Relaxed structures: Ti2Pt2GeSi

Biaxial strain was applied to Ti2Pt2GeSi in the (0001) plane. Positive strain is tensile. Indices refer to the conventional cell of the ordered crystal (R3m). On the cubic axes of the simpler crystal in which Si and Ge aren't told apart, (0001) is of the type {111}. The atoms and the rest of the lattice relaxed, so that the only stress is the imposed one.

Ti2Pt2GeSi (R3m), -1% biaxial strain in the (0001) plane, relaxed in r2SCAN:
{"group": "R3m", "cell": {"a": 4.134, "c": 41.261}, "sites": [["Ge", "3a", 0, 0, 0.75], ["Ge", "3a", 0, 0, 0.999], ["Pt", "3a", 0, 0, 0.1876], ["Pt", "3a", 0, 0, 0.439], ["Pt", "3a", 0, 0, 0.6874], ["Pt", "3a", 0, 0, 0.936], ["Si", "3a", 0, 0, 0.2493], ["Si", "3a", 0, 0, 0.5002], ["Ti", "3a", 0, 0, 0.1261], ["Ti", "3a", 0, 0, 0.3758], ["Ti", "3a", 0, 0, 0.6247], ["Ti", "3a", 0, 0, 0.8749]]}

Ti2Pt2GeSi (R3m), -1% biaxial strain in the (0001) plane, relaxed in PBEsol:
{"group": "R3m", "cell": {"a": 4.115, "c": 41.084}, "sites": [["Ge", "3a", 0, 0, 0.7499], ["Ge", "3a", 0, 0, 0.999], ["Pt", "3a", 0, 0, 0.1876], ["Pt", "3a", 0, 0, 0.439], ["Pt", "3a", 0, 0, 0.6874], ["Pt", "3a", 0, 0, 0.936], ["Si", "3a", 0, 0, 0.2493], ["Si", "3a", 0, 0, 0.5002], ["Ti", "3a", 0, 0, 0.1261], ["Ti", "3a", 0, 0, 0.3758], ["Ti", "3a", 0, 0, 0.6247], ["Ti", "3a", 0, 0, 0.8749]]}

Ti2Pt2GeSi (R3m), -2% biaxial strain in the (0001) plane, relaxed in r2SCAN:
{"group": "R3m", "cell": {"a": 4.092, "c": 41.592}, "sites": [["Ge", "3a", 0, 0, 0.7496], ["Ge", "3a", 0, 0, 0.9986], ["Pt", "3a", 0, 0, 0.1875], ["Pt", "3a", 0, 0, 0.4391], ["Pt", "3a", 0, 0, 0.6874], ["Pt", "3a", 0, 0, 0.936], ["Si", "3a", 0, 0, 0.249], ["Si", "3a", 0, 0, 0.5], ["Ti", "3a", 0, 0, 0.1264], ["Ti", "3a", 0, 0, 0.3761], ["Ti", "3a", 0, 0, 0.625], ["Ti", "3a", 0, 0, 0.8753]]}

Ti2Pt2GeSi (R3m), -2% biaxial strain in the (0001) plane, relaxed in PBEsol:
{"group": "R3m", "cell": {"a": 4.074, "c": 41.429}, "sites": [["Ge", "3a", 0, 0, 0.7495], ["Ge", "3a", 0, 0, 0.9985], ["Pt", "3a", 0, 0, 0.1875], ["Pt", "3a", 0, 0, 0.4391], ["Pt", "3a", 0, 0, 0.6875], ["Pt", "3a", 0, 0, 0.936], ["Si", "3a", 0, 0, 0.249], ["Si", "3a", 0, 0, 0.4999], ["Ti", "3a", 0, 0, 0.1265], ["Ti", "3a", 0, 0, 0.3762], ["Ti", "3a", 0, 0, 0.625], ["Ti", "3a", 0, 0, 0.8753]]}

Ti2Pt2GeSi (R3m), -3% biaxial strain in the (0001) plane, relaxed in r2SCAN:
{"group": "R3m", "cell": {"a": 4.051, "c": 41.947}, "sites": [["Ge", "3a", 0, 0, 0.0018], ["Ge", "3a", 0, 0, 0.2508], ["Pt", "3a", 0, 0, 0.0641], ["Pt", "3a", 0, 0, 0.3125], ["Pt", "3a", 0, 0, 0.5609], ["Pt", "3a", 0, 0, 0.8125], ["Si", "3a", 0, 0, 0.5003], ["Si", "3a", 0, 0, 0.7513], ["Ti", "3a", 0, 0, 0.1244], ["Ti", "3a", 0, 0, 0.3747], ["Ti", "3a", 0, 0, 0.6235], ["Ti", "3a", 0, 0, 0.8732]]}

Ti2Pt2GeSi (R3m), -3% biaxial strain in the (0001) plane, relaxed in PBEsol:
{"group": "R3m", "cell": {"a": 4.032, "c": 41.796}, "sites": [["Ge", "3a", 0, 0, 0.7491], ["Ge", "3a", 0, 0, 0.998], ["Pt", "3a", 0, 0, 0.1875], ["Pt", "3a", 0, 0, 0.4391], ["Pt", "3a", 0, 0, 0.6875], ["Pt", "3a", 0, 0, 0.9359], ["Si", "3a", 0, 0, 0.2486], ["Si", "3a", 0, 0, 0.4996], ["Ti", "3a", 0, 0, 0.1269], ["Ti", "3a", 0, 0, 0.3766], ["Ti", "3a", 0, 0, 0.6254], ["Ti", "3a", 0, 0, 0.8757]]}

Ti2Pt2GeSi (R3m), -3% biaxial strain in the (0001) plane, other dimensions held, relaxed in r2SCAN:
{"group": "R3m", "cell": {"a": 4.051, "c": 40.949}, "sites": [["Ge", "3a", 0, 0, 0.0013], ["Ge", "3a", 0, 0, 0.2504], ["Pt", "3a", 0, 0, 0.064], ["Pt", "3a", 0, 0, 0.3125], ["Pt", "3a", 0, 0, 0.561], ["Pt", "3a", 0, 0, 0.8125], ["Si", "3a", 0, 0, 0.5], ["Si", "3a", 0, 0, 0.7509], ["Ti", "3a", 0, 0, 0.1248], ["Ti", "3a", 0, 0, 0.375], ["Ti", "3a", 0, 0, 0.6239], ["Ti", "3a", 0, 0, 0.8737]]}

Ti2Pt2GeSi (R3m), -3% biaxial strain in the (0001) plane, other dimensions held, relaxed in PBEsol:
{"group": "R3m", "cell": {"a": 4.032, "c": 40.761}, "sites": [["Ge", "3a", 0, 0, 0.7496], ["Ge", "3a", 0, 0, 0.9986], ["Pt", "3a", 0, 0, 0.1876], ["Pt", "3a", 0, 0, 0.439], ["Pt", "3a", 0, 0, 0.6875], ["Pt", "3a", 0, 0, 0.936], ["Si", "3a", 0, 0, 0.2491], ["Si", "3a", 0, 0, 0.5], ["Ti", "3a", 0, 0, 0.1263], ["Ti", "3a", 0, 0, 0.3761], ["Ti", "3a", 0, 0, 0.625], ["Ti", "3a", 0, 0, 0.8752]]}
